Relaxed structures: Ca2VO3

In Ca2VO3, every V atom was replaced by Nb or Ta. Each began in the structure of Ca2VO3, and the atoms and the lattice relaxed within its symmetry.

Ca2VO3 (C2/m), spin-polarized, relaxed in HSEsol:
{"group": "C2/m", "cell": {"a": 5.605, "b": 3.266, "c": 7.787, "beta": 90.18}, "sites": [["Ca", "4i", 0.1668, 0.5, 0.6794], ["O", "2c", 0, 0, 0.5], ["O", "4i", 0.1654, 0.5, 0.1435], ["V", "2a", 0, 0, 0]]}

Ca2NbO3 (C2/m), unstable to distortion according to a learned potential, relaxed in r2SCAN:
{"group": "C2/m", "cell": {"a": 5.532, "b": 3.198, "c": 8.381, "beta": 90.01}, "sites": [["Ca", "4i", 0.1666, 0.5, 0.3296], ["Nb", "2a", 0, 0, 0], ["O", "2c", 0, 0, 0.5], ["O", "4i", 0.1671, 0.5, 0.8353]]}

Ca2NbO3 (C2/m), unstable to distortion according to a learned potential, relaxed in HSE06:
{"group": "C2/m", "cell": {"a": 5.504, "b": 3.181, "c": 8.392, "beta": 90.0}, "sites": [["Ca", "4i", 0.1666, 0.5, 0.3295], ["Nb", "2a", 0, 0, 0], ["O", "2c", 0, 0, 0.5], ["O", "4i", 0.167, 0.5, 0.8352]]}

Ca2NbO3 (C2/m), unstable to distortion according to a learned potential, relaxed in HSEsol:
{"group": "C2/m", "cell": {"a": 5.458, "b": 3.154, "c": 8.308, "beta": 90.0}, "sites": [["Ca", "4i", 0.1666, 0.5, 0.6709], ["Nb", "2a", 0, 0, 0], ["O", "2c", 0, 0, 0.5], ["O", "4i", 0.1669, 0.5, 0.164]]}

Ca2TaO3 (C2/m), unstable to distortion according to a learned potential, relaxed in PBEsol:
{"group": "C2/m", "cell": {"a": 5.473, "b": 3.173, "c": 8.294, "beta": 90.09}, "sites": [["Ca", "4i", 0.1669, 0.5, 0.6713], ["O", "2c", 0, 0, 0.5], ["O", "4i", 0.1669, 0.5, 0.1615], ["Ta", "2a", 0, 0, 0]]}

Ca2TaO3 (C2/m), held on the lattice of Ca2VO3, relaxed in PBEsol:
{"group": "C2/m", "cell": {"a": 5.566, "b": 3.27, "c": 7.776, "beta": 90.36}, "sites": [["Ca", "4i", 0.1673, 0.5, 0.6742], ["O", "2c", 0, 0, 0.5], ["O", "4i", 0.1662, 0.5, 0.1514], ["Ta", "2a", 0, 0, 0]]}

Ca2TaO3 (C2/m), held on the lattice of Ca2VO3, relaxed in r2SCAN:
{"group": "C2/m", "cell": {"a": 5.649, "b": 3.295, "c": 7.861, "beta": 90.2}, "sites": [["Ca", "4i", 0.167, 0.5, 0.6745], ["O", "2c", 0, 0, 0.5], ["O", "4i", 0.1667, 0.5, 0.1506], ["Ta", "2a", 0, 0, 0]]}

Ca2TaO3 (C2/m), held on the lattice of Ca2VO3, relaxed in HSE06:
{"group": "C2/m", "cell": {"a": 5.665, "b": 3.297, "c": 7.877, "beta": 90.15}, "sites": [["Ca", "4i", 0.1668, 0.5, 0.6744], ["O", "2c", 0, 0, 0.5], ["O", "4i", 0.1673, 0.5, 0.1522], ["Ta", "2a", 0, 0, 0]]}

Ca2TaO3 (C2/m), held on the lattice of Ca2VO3, relaxed in HSEsol:
{"group": "C2/m", "cell": {"a": 5.604, "b": 3.266, "c": 7.788, "beta": 90.18}, "sites": [["Ca", "4i", 0.1668, 0.5, 0.6742], ["O", "2c", 0, 0, 0.5], ["O", "4i", 0.1672, 0.5, 0.1529], ["Ta", "2a", 0, 0, 0]]}
